Relaxed structures from a DFT study of interstitial W in AlF3 (R-3c)

They can include metastable forms and reference structures, such as a clean host or a free molecule. Learned potentials proposed many of the starting structures, and made any amorphous part.

A periodic cell (Al16F48W, charge +2, net moment 2 μB), relaxed in HSE06:
65
Lattice="-4.884 -8.4593 0 -9.768 0 0 -4.884 -2.8198 -8.323" pbc="T T T"
F -6.764 -5.69 -7.36
F -8.869 -3.985 -7.361
F -6.34 -3.014 -7.361
F -9.326 -9.854 -7.323
F -16.075 -8.143 -7.324
F -11.18 -8.121 -7.347
F -13.648 -7.405 -7.347
F -11.795 -5.626 -7.345
F -11.222 -3.153 -7.327
F -14.22 -9.899 -7.233
F -8.734 -7.368 -7.235
F -13.669 -3.883 -7.234
Al -7.325 -4.229 -6.686
Al -9.793 -8.489 -6.274
Al -14.661 -8.42 -6.273
Al -12.168 -4.239 -6.274
F -10.876 -9.57 -5.258
F -15.055 -6.94 -5.26
F -10.689 -4.635 -5.26
F -15.665 -9.438 -5.196
F -8.407 -8.847 -5.197
F -13.239 -8.568 -5.163
F -10.376 -7.183 -5.165
F -13.005 -5.394 -5.162
F -12.548 -2.858 -5.199
F -8.408 -5.735 -5.059
F -5.477 -4.416 -5.057
F -8.084 -2.538 -5.06
Al -17.091 -9.869 -4.199
Al -12.279 -9.618 -4.153
Al -9.948 -5.827 -4.153
Al -14.394 -5.704 -4.152
W -7.327 -4.226 -4.214
F -6.399 -5.899 -3.276
F -9.231 -4.197 -3.274
F -6.341 -2.595 -3.274
F -3.859 -1.836 -3.152
F -11.661 -8.406 -3.068
F -6.983 -8.428 -3.149
F -13.655 -6.847 -3.069
F -11.308 -5.898 -3.07
F -11.13 -2.425 -3.149
F -8.905 -6.737 -2.968
F -4.363 -4.346 -2.967
F -8.705 -1.607 -2.968
Al -7.375 -7.108 -2.043
Al -12.207 -7.049 -2.003
Al -4.804 -2.835 -2.042
Al -9.79 -2.745 -2.042
F -5.329 -1.365 -1.151
F -5.841 -7.388 -1.149
F -7.693 -5.638 -1.098
F -10.799 -3.934 -1.149
F -5.917 -3.844 -1.095
F -8.359 -3.204 -1.096
F -13.146 -8.183 -1.012
F -8.312 -8.153 -0.962
F -10.755 -7.294 -1.014
F -12.72 -5.668 -1.014
F -3.429 -3.123 -0.964
F -10.229 -1.41 -0.963
Al -14.594 -8.427 -0.027
Al -9.822 -8.427 -0.028
Al -12.206 -4.294 -0.027
Al -7.323 -4.23 -0.018

A periodic cell (Al16F48W, charge +1, net moment 1 μB), relaxed in HSE06:
65
Lattice="-4.884 -8.4593 0 -9.768 0 0 -4.884 -2.8198 -8.323" pbc="T T T"
F -11.186 -8.118 -7.352
F -13.646 -7.399 -7.353
F -6.804 -5.651 -7.389
F -11.794 -5.633 -7.353
F -8.868 -3.971 -7.399
F -6.348 -3.02 -7.4
F -9.338 -9.856 -7.325
F -16.079 -8.109 -7.314
F -11.215 -3.163 -7.329
F -14.235 -9.877 -7.245
F -8.752 -7.375 -7.245
F -13.652 -3.885 -7.237
Al -7.348 -4.191 -6.614
Al -9.805 -8.487 -6.269
Al -14.656 -8.405 -6.267
Al -12.155 -4.257 -6.265
F -10.883 -9.571 -5.277
F -15.046 -6.937 -5.264
F -10.665 -4.657 -5.283
F -15.668 -9.431 -5.201
F -8.409 -8.86 -5.21
F -13.233 -8.544 -5.16
F -10.392 -7.194 -5.154
F -12.529 -2.865 -5.202
F -12.978 -5.414 -5.147
F -8.377 -5.876 -5.002
F -5.396 -4.408 -5.046
F -8.165 -2.487 -5.045
Al -17.092 -9.87 -4.204
Al -12.286 -9.649 -4.159
W -7.319 -4.239 -4.219
Al -9.901 -5.825 -4.146
Al -14.41 -5.686 -4.139
F -9.3 -4.202 -3.251
F -6.322 -2.531 -3.258
F -6.992 -8.444 -3.153
F -6.352 -5.968 -3.243
F -11.141 -2.418 -3.151
F -3.856 -1.835 -3.167
F -11.678 -8.407 -3.077
F -13.646 -6.838 -3.068
F -11.296 -5.907 -3.08
F -8.935 -6.77 -2.913
F -4.328 -4.347 -2.939
F -8.714 -1.59 -2.942
Al -7.359 -7.09 -2.07
Al -9.785 -2.768 -2.068
Al -4.833 -2.83 -2.075
Al -12.204 -7.044 -2.014
F -5.834 -7.401 -1.157
F -5.327 -1.352 -1.167
F -7.685 -5.64 -1.091
F -10.812 -3.923 -1.145
F -5.923 -3.838 -1.096
F -8.361 -3.212 -1.097
F -13.149 -8.168 -1.006
F -8.299 -8.134 -0.966
F -10.762 -7.3 -1.011
F -12.698 -5.659 -1.009
F -3.458 -3.117 -0.978
F -10.21 -1.428 -0.972
Al -14.604 -8.442 -0.027
Al -9.808 -8.426 -0.035
Al -12.219 -4.259 -0.023
Al -7.324 -4.232 -0.03

A periodic cell (Al16F48W, charge -1, net moment 1 μB), relaxed in HSE06:
65
Lattice="-4.884 -8.4593 0 -9.768 0 0 -4.884 -2.8198 -8.323" pbc="T T T"
Al -17 -7.189 -8.291
Al -12.231 -7.121 -8.263
F -14.326 -9.988 -7.315
F -9.321 -9.911 -7.257
F -13.657 -7.503 -7.304
F -8.723 -7.437 -7.286
F -13.637 -3.908 -7.253
F -6.26 -3.21 -7.308
F -16.098 -8.281 -7.248
F -11.187 -8.175 -7.24
F -6.735 -5.806 -7.212
F -11.812 -5.71 -7.217
F -8.537 -4.136 -7.169
F -11.315 -3.067 -7.07
Al -14.627 -8.585 -6.269
Al -9.708 -8.497 -6.236
Al -12.228 -4.282 -6.169
Al -7.174 -4.343 -6.187
F -13.168 -8.893 -5.273
F -8.216 -8.831 -5.286
F -5.728 -4.589 -5.264
F -15.558 -9.636 -5.172
F -10.708 -9.548 -5.173
F -15.012 -7.122 -5.237
F -10.105 -7.087 -5.206
F -13.136 -5.447 -5.228
F -10.705 -4.623 -5.229
F -7.646 -2.885 -5.209
F -8.199 -5.372 -5.099
F -12.623 -2.902 -5.086
Al -16.988 -9.872 -4.186
Al -9.709 -5.678 -4.166
Al -14.563 -5.645 -4.161
Al -7.306 -1.452 -4.198
F -11.803 -8.463 -3.188
F -6.727 -8.381 -3.2
F -13.671 -6.845 -3.184
F -11.206 -5.999 -3.198
F -6.3 -5.918 -3.223
F -4.342 -4.35 -3.183
F -6.36 -2.53 -3.16
F -8.723 -6.741 -3.117
F -9.32 -4.264 -3.132
F -11.139 -2.5 -3.081
F -8.737 -1.804 -3.134
F -3.664 -1.538 -3.144
Al -12.263 -7.036 -2.163
Al -7.192 -6.965 -2.159
Al -9.733 -2.881 -2.063
Al -5.619 -2.317 -1.575
F -13.275 -8.054 -1.074
F -5.769 -7.319 -1.076
F -10.87 -7.245 -1.095
F -12.652 -5.701 -1.054
F -7.688 -5.573 -1.121
F -3.217 -3.397 -1.067
F -8.077 -7.847 -0.991
F -10.653 -4.022 -1.006
F -5.973 -3.934 -0.977
F -8.368 -3.227 -0.989
F -10.182 -1.438 -1.04
W -3.561 -1.402 -1.008
F -6.872 -1.306 -0.911
Al -5.394 -0.125 -0.147
Al -9.737 -0.005 -0.01

A periodic cell (Al16F48W, charge -2, net moment 2 μB), relaxed in HSE06:
65
Lattice="-4.884 -8.4593 0 -9.768 0 0 -4.884 -2.8198 -8.323" pbc="T T T"
Al -14.674 -11.23 -8.266
Al -7.344 -7.03 -8.275
Al -12.181 -6.935 -8.12
F -6.304 -3.342 -7.379
F -14.277 -9.753 -7.282
F -8.784 -7.47 -7.307
F -6.943 -5.648 -7.259
F -13.605 -3.919 -7.315
F -8.78 -3.788 -7.256
F -9.425 -9.94 -7.191
F -16.09 -8.078 -7.222
F -11.211 -8.097 -7.192
F -11.604 -5.581 -7.154
F -11.221 -3.085 -7.245
F -13.66 -7.162 -7.083
Al -9.763 -8.478 -6.21
Al -14.654 -8.381 -6.194
Al -12.226 -4.182 -6.233
Al -7.352 -4.209 -6.141
F -7.639 -2.396 -5.652
F -8.603 -5.445 -5.635
F -5.658 -4.632 -5.423
F -8.273 -8.816 -5.254
F -15.635 -9.546 -5.207
F -13.218 -8.638 -5.173
F -10.277 -7.038 -5.243
F -13.129 -5.325 -5.178
F -12.715 -2.793 -5.239
F -10.708 -9.457 -5.085
F -15.135 -7.059 -5.094
F -10.838 -4.419 -5.135
F -7.489 -4.047 -4.264
Al -12.222 -9.83 -4.217
Al -14.588 -5.594 -4.168
Al -9.848 -5.61 -4.199
Al -12.182 -1.462 -4.19
F -8.769 -1.846 -3.312
F -6.97 -8.494 -3.185
F -11.324 -6.026 -3.174
F -4.389 -4.146 -3.151
F -11.189 -2.543 -3.192
F -11.998 -8.496 -3.052
F -9.606 -8.176 -3.136
F -13.653 -6.676 -3.089
F -6.113 -5.782 -3.056
F -6.261 -2.363 -3.078
F -3.752 -1.863 -3.072
Al -8.238 -7.41 -2.563
W -8.075 -4.958 -2.625
Al -9.738 -3.02 -2.185
Al -12.246 -7.045 -2.056
Al -4.874 -2.797 -2.046
F -10.061 -1.478 -1.179
F -8.363 -8.129 -0.95
F -10.806 -7.363 -0.995
F -5.849 -7.431 -1.022
F -12.613 -5.614 -1.018
F -5.887 -3.901 -1.012
F -10.84 -3.836 -0.958
F -3.499 -3.159 -0.971
F -5.305 -1.407 -0.972
F -13.177 -8.079 -0.944
F -8.127 -2.971 -0.848
F -7.91 -5.508 -0.645
Al -0.057 -0.037 -0.079

A periodic cell (Al16F48W, charge -3, net moment 1 μB), relaxed in HSE06:
65
Lattice="-4.884 -8.4593 0 -9.768 0 0 -4.884 -2.8198 -8.323" pbc="T T T"
Al -14.663 -11.217 -8.304
Al -7.35 -7.035 -8.277
Al -12.181 -6.905 -8.127
F -14.288 -9.739 -7.299
F -8.778 -7.48 -7.306
F -6.935 -5.661 -7.251
F -13.581 -3.896 -7.273
F -8.727 -3.752 -7.339
F -6.281 -3.343 -7.348
F -9.414 -9.937 -7.181
F -16.103 -8.085 -7.217
F -11.201 -8.081 -7.181
F -11.182 -3.105 -7.237
F -13.676 -7.155 -7.086
F -11.563 -5.602 -7.088
Al -9.766 -8.479 -6.2
Al -14.654 -8.375 -6.2
Al -12.198 -4.186 -6.204
Al -7.373 -4.218 -6.151
F -8.7 -5.376 -5.752
F -7.688 -2.381 -5.671
F -5.621 -4.657 -5.442
F -8.279 -8.829 -5.251
F -15.631 -9.533 -5.201
F -13.214 -8.621 -5.185
F -10.263 -7.058 -5.232
F -13.119 -5.336 -5.161
F -12.687 -2.78 -5.226
F -10.727 -9.481 -5.102
F -15.144 -7.068 -5.087
F -10.85 -4.403 -5.085
F -7.458 -4.077 -4.343
Al -12.24 -9.845 -4.229
Al -14.593 -5.599 -4.164
Al -9.806 -5.613 -4.177
Al -12.171 -1.442 -4.157
F -8.784 -1.834 -3.336
F -7.026 -8.466 -3.175
F -11.373 -6.058 -3.209
F -4.37 -4.151 -3.151
F -11.177 -2.516 -3.165
F -12.033 -8.52 -3.05
F -9.673 -8.265 -3.133
F -13.681 -6.704 -3.081
F -6.269 -2.386 -3.097
F -3.749 -1.888 -3.069
F -6.082 -5.765 -3.02
W -8.037 -4.997 -2.657
Al -8.372 -7.332 -2.633
Al -9.695 -3.078 -2.182
Al -12.255 -7.053 -2.069
Al -4.88 -2.8 -2.052
F -10.049 -1.49 -1.154
F -8.384 -8.115 -1.003
F -10.834 -7.368 -0.993
F -5.817 -7.44 -0.995
F -12.627 -5.618 -1.024
F -5.878 -3.893 -1.02
F -3.508 -3.158 -0.961
F -5.32 -1.413 -0.983
F -13.163 -8.086 -0.93
F -10.856 -3.843 -0.948
F -8.07 -2.835 -0.722
F -7.843 -5.491 -0.627
Al -9.808 -0.057 -0.068

A periodic cell (Al16F48W, charge -4), relaxed in HSE06:
65
Lattice="-4.884 -8.4593 0 -9.768 0 0 -4.884 -2.8198 -8.323" pbc="T T T"
F -12.221 -9.51 -7.731
F -12.165 -5.583 -7.48
F -6.354 -3.32 -7.46
F -9.658 -9.755 -7.429
F -8.687 -7.442 -7.424
F -13.78 -7.34 -7.405
F -11.302 -3.185 -7.436
F -14.482 -9.926 -7.274
F -16.126 -8.107 -7.325
F -6.97 -5.683 -7.2
F -8.8 -3.908 -7.234
F -13.676 -3.632 -7.131
F -11.063 -7.581 -6.972
Al -14.631 -8.398 -6.34
Al -9.75 -8.365 -6.283
Al -12.132 -4.286 -6.297
Al -7.295 -4.198 -6.271
F -10.686 -4.817 -5.656
F -8.308 -9.181 -5.556
F -5.695 -4.43 -5.366
F -7.579 -2.665 -5.424
F -13.202 -8.708 -5.304
F -15.044 -6.969 -5.286
F -15.584 -9.436 -5.234
F -10.782 -9.355 -5.169
F -13.137 -5.321 -5.22
F -9.515 -7.098 -5.076
F -12.296 -2.937 -5.11
F -8.039 -5.02 -4.979
Al -12.216 -9.817 -4.26
Al -14.572 -5.564 -4.266
Al -17.019 -9.811 -4.21
F -7.202 -8.261 -3.529
F -8.828 -1.876 -3.495
F -9.967 -4.082 -3.356
Al -9.458 -6.792 -3.302
F -11.247 -6.299 -3.267
F -6.172 -5.718 -3.285
F -6.249 -2.494 -3.276
F -3.788 -1.915 -3.265
F -4.321 -4.207 -3.166
F -13.696 -6.674 -3.142
F -12.18 -8.576 -3.024
F -9.827 -8.388 -3.014
F -11.161 -2.103 -2.952
W -8.059 -4.952 -2.773
Al -4.812 -2.786 -2.156
Al -12.288 -7.059 -2.103
Al -9.579 -2.864 -2.131
F -7.83 -2.152 -1.275
F -5.921 -7.532 -1.243
F -12.558 -5.535 -1.194
Al -7.543 -6.61 -1.093
F -3.376 -3.065 -1.073
F -5.263 -1.434 -1.073
F -10.895 -7.415 -1.019
F -5.711 -3.769 -1.04
F -10.791 -3.73 -0.979
F -10.026 -1.429 -1.009
F -8.387 -8.239 -0.946
F -13.271 -7.934 -0.942
Al -7.593 -3.875 -0.559
Al -12.177 -4.182 -0.058
Al -4.942 -8.432 -0.047
Al -4.945 -0.058 -0.006

A periodic cell (Al16F48W, charge +6), relaxed in HSE06:
65
Lattice="-4.884 -8.4593 0 -9.768 0 0 -4.884 -2.8198 -8.323" pbc="T T T"
Al -9.773 -11.243 -8.261
Al -17.061 -7.099 -8.266
Al -9.822 -2.857 -8.262
Al -12.222 -7.068 -8.207
F -11.202 -8.212 -7.468
F -13.725 -7.372 -7.469
F -11.736 -5.611 -7.471
F -14.171 -9.884 -7.29
F -9.309 -9.886 -7.288
F -16.118 -8.179 -7.291
F -8.803 -7.347 -7.294
F -13.686 -3.967 -7.289
F -11.232 -3.135 -7.291
F -6.849 -5.706 -7.114
F -8.834 -3.934 -7.106
F -6.317 -3.1 -7.106
Al -7.332 -4.253 -6.372
Al -14.71 -8.454 -6.317
Al -9.773 -8.526 -6.317
Al -12.176 -4.214 -6.318
F -13.256 -8.61 -5.295
F -10.361 -7.184 -5.298
F -13.036 -5.4 -5.297
F -10.93 -9.596 -5.238
F -15.628 -9.527 -5.241
F -8.382 -8.783 -5.243
F -15.06 -6.911 -5.239
F -10.668 -4.677 -5.238
F -12.649 -2.881 -5.245
F -8.111 -5.287 -4.753
F -6.038 -4.383 -4.745
F -7.861 -3.033 -4.728
Al -17.105 -9.884 -4.339
Al -12.345 -9.533 -4.202
Al -10.024 -5.935 -4.202
Al -14.287 -5.729 -4.201
F -6.847 -8.511 -3.214
F -11.277 -2.538 -3.216
F -3.888 -1.689 -3.216
F -8.841 -6.855 -3.131
F -6.391 -5.886 -3.132
F -9.23 -4.246 -3.125
W -7.333 -4.241 -3.125
F -4.31 -4.247 -3.133
F -6.379 -2.6 -3.123
F -8.854 -1.619 -3.12
F -11.732 -8.444 -3.042
F -13.655 -6.805 -3.041
F -11.274 -5.959 -3.044
Al -7.455 -7.418 -2.055
Al -4.525 -2.764 -2.057
Al -10.029 -2.547 -2.055
Al -12.219 -7.07 -1.919
F -7.857 -5.441 -1.506
F -6.029 -4.103 -1.515
F -8.104 -3.189 -1.514
F -8.368 -8.338 -0.962
F -13.266 -8.167 -1.012
F -10.742 -7.425 -1.016
F -6.044 -7.348 -1.018
F -12.647 -5.611 -1.017
F -10.666 -3.81 -1.02
F -3.27 -3.096 -0.966
F -5.286 -1.578 -1.014
F -10.371 -1.302 -0.956

A periodic cell (Al16F48W, charge +1, net moment 3 μB), relaxed in HSE06:
65
Lattice="-4.884 -8.4593 0 -9.768 0 0 -4.884 -2.8198 -8.323" pbc="T T T"
Al -7.349 -6.973 -8.292
F -13.664 -7.373 -7.376
F -6.263 -3.087 -7.375
F -9.279 -9.874 -7.301
F -14.394 -9.788 -7.346
F -11.196 -8.161 -7.323
F -8.799 -7.346 -7.268
F -11.782 -5.66 -7.324
F -6.984 -5.504 -7.276
F -8.962 -3.928 -7.348
F -11.269 -3.167 -7.347
F -16.135 -8.001 -7.241
F -13.651 -3.937 -7.23
Al -7.472 -3.918 -6.482
Al -9.757 -8.493 -6.278
Al -14.685 -8.365 -6.273
Al -12.161 -4.274 -6.253
F -7.914 -2.175 -5.759
F -15.077 -6.916 -5.262
F -10.731 -9.56 -5.197
F -15.635 -9.436 -5.177
F -8.333 -8.814 -5.218
F -13.244 -8.443 -5.17
F -10.368 -7.198 -5.174
F -10.68 -4.669 -5.248
F -12.534 -2.859 -5.219
F -13.031 -5.386 -5.13
F -8.378 -5.825 -4.968
F -5.516 -4.447 -4.966
Al -12.286 -9.67 -4.336
Al -12.197 -1.427 -4.199
Al -9.918 -5.877 -4.131
Al -14.435 -5.725 -4.1
W -7.364 -4.277 -4.06
F -9.321 -4.296 -3.175
F -6.324 -2.601 -3.242
F -11.157 -2.496 -3.159
F -8.734 -1.787 -3.236
F -3.876 -1.848 -3.198
F -11.767 -8.485 -3.107
F -6.976 -8.534 -3.072
F -13.628 -6.855 -3.053
F -6.217 -6.159 -3.102
F -11.305 -5.945 -3.092
F -8.89 -6.819 -2.926
F -4.342 -4.358 -2.933
Al -9.777 -2.785 -2.083
Al -4.832 -2.831 -2.075
Al -12.213 -7.059 -2.017
Al -7.325 -7.148 -2.015
F -5.342 -1.363 -1.171
F -5.83 -7.425 -1.056
F -10.751 -7.337 -1.094
F -7.684 -5.655 -1.085
F -5.896 -3.858 -1.065
F -10.791 -3.842 -1.051
F -8.317 -3.196 -1.136
F -10.115 -1.388 -1.071
F -13.123 -8.174 -0.986
F -12.627 -5.626 -0.991
F -3.446 -3.08 -1
F -8.299 -8.151 -0.911
Al -9.858 -8.424 -0.048
Al -7.313 -4.248 -0.021
Al -9.679 -0.007 -0.003

A periodic cell (Al16F48W, charge +6), relaxed in DD-RSH-CAM:
65
Lattice="-4.884 -8.4593 0 -9.768 0 0 -4.884 -2.8198 -8.323" pbc="T T T"
Al -9.771 -11.238 -8.265
Al -17.058 -7.105 -8.271
Al -9.828 -2.859 -8.266
Al -12.223 -7.069 -8.208
F -11.156 -8.127 -7.462
F -13.675 -7.457 -7.46
F -11.834 -5.615 -7.464
F -14.294 -9.886 -7.287
F -9.43 -9.887 -7.287
F -16.059 -8.078 -7.292
F -8.742 -7.455 -7.295
F -13.624 -3.86 -7.291
F -11.172 -3.24 -7.291
F -6.946 -5.706 -7.124
F -8.782 -3.852 -7.113
F -6.271 -3.189 -7.114
Al -7.331 -4.258 -6.37
Al -14.717 -8.454 -6.311
Al -9.771 -8.532 -6.312
Al -12.173 -4.21 -6.314
F -13.316 -8.708 -5.289
F -10.244 -7.184 -5.295
F -13.093 -5.299 -5.295
F -10.982 -9.539 -5.234
F -15.695 -9.423 -5.234
F -8.441 -8.893 -5.236
F -14.987 -6.896 -5.235
F -10.694 -4.748 -5.233
F -12.526 -2.876 -5.239
F -8.11 -5.25 -4.732
F -6.065 -4.392 -4.722
F -7.835 -3.045 -4.699
Al -17.106 -9.885 -4.323
Al -12.366 -9.552 -4.201
Al -9.993 -5.943 -4.204
Al -14.293 -5.699 -4.203
F -6.95 -8.505 -3.204
F -11.223 -2.453 -3.207
F -3.843 -1.78 -3.208
F -8.81 -6.802 -3.132
F -13.607 -6.715 -3.052
F -11.216 -6.043 -3.053
F -6.399 -5.866 -3.133
F -9.204 -4.244 -3.123
W -7.332 -4.241 -3.131
F -4.367 -4.248 -3.133
F -6.392 -2.624 -3.122
F -8.825 -1.668 -3.117
F -11.83 -8.45 -3.049
Al -7.478 -7.397 -2.054
Al -4.533 -2.793 -2.057
Al -10.003 -2.537 -2.054
Al -12.218 -7.07 -1.935
F -7.827 -5.422 -1.53
F -6.058 -4.086 -1.542
F -8.101 -3.219 -1.539
F -8.427 -8.236 -0.963
F -13.324 -8.057 -1.019
F -10.808 -7.529 -1.02
F -6.094 -7.405 -1.023
F -12.523 -5.617 -1.024
F -10.69 -3.739 -1.025
F -3.328 -3.199 -0.97
F -5.211 -1.591 -1.019
F -10.257 -1.3 -0.959

A periodic cell (Al16F48W, charge +4, net moment 2 μB), relaxed in DD-RSH-CAM:
65
Lattice="-4.884 -8.4593 0 -9.768 0 0 -4.884 -2.8198 -8.323" pbc="T T T"
Al -14.716 -11.261 -8.31
Al -19.484 -11.249 -8.31
Al -17.051 -7.106 -8.319
Al -12.124 -7.136 -8.248
F -12.041 -5.599 -7.45
F -9.457 -9.832 -7.352
F -13.624 -7.465 -7.393
F -16.033 -8.066 -7.308
F -6.874 -5.677 -7.281
F -8.781 -3.868 -7.271
F -11.188 -3.258 -7.326
F -6.294 -3.167 -7.289
F -14.329 -9.903 -7.223
F -11.127 -8.019 -7.184
F -8.673 -7.441 -7.246
F -13.659 -3.738 -7.166
Al -7.328 -4.248 -6.524
Al -9.712 -8.513 -6.266
Al -14.687 -8.427 -6.286
Al -12.216 -4.215 -6.294
F -10.798 -4.836 -5.356
F -10.869 -9.519 -5.201
F -15.685 -9.35 -5.153
F -8.395 -8.978 -5.244
F -13.275 -8.704 -5.246
F -15.015 -6.923 -5.218
F -13.233 -5.205 -5.197
F -12.385 -2.871 -5.159
F -10.059 -7.197 -5.13
F -8.243 -5.22 -5.108
F -7.804 -2.833 -5.058
F -6.095 -4.458 -5.009
Al -17.094 -9.861 -4.197
Al -12.274 -9.585 -4.213
Al -9.995 -5.813 -4.188
Al -14.451 -5.708 -4.125
W -7.468 -4.136 -3.563
F -9.457 -4.156 -3.413
F -7.125 -8.378 -3.176
F -11.809 -8.426 -3.067
F -8.746 -6.431 -3.053
F -11.268 -6.015 -3.093
F -6.401 -5.84 -3.073
F -4.574 -4.273 -3.086
F -6.347 -2.578 -3.124
F -11.159 -2.296 -3.071
F -3.841 -1.893 -3.147
F -8.706 -1.753 -3.149
F -13.634 -6.729 -3.043
Al -9.855 -2.701 -2.064
Al -7.38 -7.161 -1.978
Al -12.217 -7.053 -1.974
Al -4.722 -2.824 -1.968
F -8.187 -3.528 -1.674
F -5.911 -7.576 -1.128
F -10.726 -3.843 -1.089
F -5.215 -1.415 -1.07
F -13.212 -8.087 -0.995
F -8.411 -8.091 -0.981
F -10.796 -7.416 -1.03
F -7.556 -5.716 -0.972
F -12.575 -5.629 -1.032
F -5.885 -3.834 -1.03
F -3.373 -3.207 -0.988
F -9.959 -1.474 -0.906

A periodic cell (Al16F48W, charge +3, net moment 3 μB), relaxed in DD-RSH-CAM:
65
Lattice="-4.884 -8.4593 0 -9.768 0 0 -4.884 -2.8198 -8.323" pbc="T T T"
Al -12.207 -7.049 -8.311
F -9.436 -9.849 -7.328
F -16.018 -8.052 -7.329
F -11.119 -8.014 -7.319
F -13.588 -7.511 -7.322
F -6.909 -5.666 -7.334
F -11.918 -5.625 -7.319
F -8.775 -3.871 -7.335
F -11.17 -3.25 -7.331
F -6.288 -3.154 -7.336
F -14.328 -9.915 -7.24
F -8.667 -7.453 -7.242
F -13.629 -3.781 -7.24
Al -7.324 -4.23 -6.566
Al -14.676 -8.457 -6.287
Al -9.754 -8.484 -6.286
Al -12.192 -4.207 -6.287
F -10.886 -9.474 -5.241
F -15.727 -9.366 -5.199
F -8.439 -8.939 -5.201
F -13.305 -8.812 -5.198
F -10.131 -7.118 -5.199
F -14.968 -6.979 -5.243
F -8.303 -5.267 -5.197
F -13.184 -5.216 -5.196
F -10.767 -4.692 -5.242
F -5.934 -4.559 -5.196
F -7.731 -2.86 -5.196
F -12.453 -2.84 -5.202
Al -17.091 -9.869 -4.193
Al -12.237 -9.654 -4.177
Al -9.938 -5.772 -4.176
Al -14.448 -5.722 -4.176
W -7.323 -4.228 -3.75
F -6.321 -5.976 -3.166
F -9.338 -4.227 -3.165
F -6.314 -2.487 -3.163
F -11.806 -8.422 -3.083
F -7.067 -8.436 -3.136
F -13.597 -6.713 -3.084
F -8.72 -6.563 -3.138
F -11.222 -6.016 -3.085
F -4.604 -4.273 -3.136
F -11.095 -2.35 -3.137
F -8.647 -1.853 -3.138
F -3.811 -1.904 -3.139
Al -7.36 -7.133 -2.019
Al -12.208 -7.05 -2.007
Al -4.79 -2.809 -2.019
Al -9.82 -2.746 -2.02
F -5.908 -7.478 -1.105
F -7.61 -5.628 -1.111
F -10.843 -3.83 -1.104
F -5.966 -3.778 -1.108
F -8.391 -3.28 -1.111
F -5.217 -1.379 -1.106
F -13.22 -8.084 -1.033
F -8.398 -8.046 -0.996
F -10.804 -7.408 -1.035
F -12.597 -5.654 -1.036
F -3.479 -3.251 -0.998
F -10.091 -1.389 -0.998
Al -14.601 -8.422 -0.017
Al -9.822 -8.436 -0.018
Al -12.199 -4.29 -0.018

A periodic cell (Al16F48W, charge +2, net moment 2 μB), relaxed in DD-RSH-CAM:
65
Lattice="-4.884 -8.4593 0 -9.768 0 0 -4.884 -2.8198 -8.323" pbc="T T T"
F -9.445 -9.839 -7.351
F -16.005 -8.048 -7.352
F -6.854 -5.683 -7.38
F -8.816 -3.91 -7.381
F -11.174 -3.263 -7.354
F -6.301 -3.097 -7.381
F -11.114 -8.001 -7.331
F -13.579 -7.523 -7.333
F -11.932 -5.628 -7.329
F -14.339 -9.914 -7.209
F -8.663 -7.462 -7.212
F -13.623 -3.773 -7.211
Al -7.324 -4.23 -6.688
Al -9.793 -8.494 -6.267
Al -14.666 -8.418 -6.267
Al -12.164 -4.236 -6.267
F -10.937 -9.501 -5.272
F -14.964 -6.922 -5.274
F -10.719 -4.723 -5.273
F -15.74 -9.323 -5.195
F -8.47 -8.971 -5.197
F -12.41 -2.851 -5.199
F -13.315 -8.645 -5.124
F -10.272 -7.211 -5.124
F -8.432 -5.694 -5.053
F -13.034 -5.29 -5.122
F -5.498 -4.455 -5.053
F -8.038 -2.538 -5.051
Al -17.091 -9.869 -4.192
W -7.32 -4.234 -4.207
Al -12.288 -9.631 -4.149
Al -9.931 -5.829 -4.149
Al -14.403 -5.688 -4.149
F -6.403 -5.935 -3.309
F -9.262 -4.175 -3.31
F -6.309 -2.58 -3.309
F -3.799 -1.947 -3.151
F -11.742 -8.411 -3.07
F -7.109 -8.425 -3.148
F -13.62 -6.773 -3.071
F -11.262 -5.965 -3.071
F -11.065 -2.32 -3.149
F -8.862 -6.636 -2.947
F -4.471 -4.36 -2.945
F -8.639 -1.695 -2.947
Al -7.375 -7.093 -2.046
Al -12.208 -7.049 -2.015
Al -9.779 -2.752 -2.045
Al -4.816 -2.842 -2.045
F -5.876 -7.486 -1.18
F -10.867 -3.854 -1.179
F -5.225 -1.347 -1.182
F -7.559 -5.638 -1.088
F -5.984 -3.727 -1.084
F -8.426 -3.32 -1.086
F -13.191 -8.105 -1.022
F -10.8 -7.373 -1.023
F -12.63 -5.668 -1.023
F -8.354 -8.041 -0.945
F -3.504 -3.215 -0.947
F -10.111 -1.429 -0.947
Al -14.591 -8.427 -0.034
Al -9.823 -8.424 -0.034
Al -12.209 -4.297 -0.034
Al -7.324 -4.229 -0.011
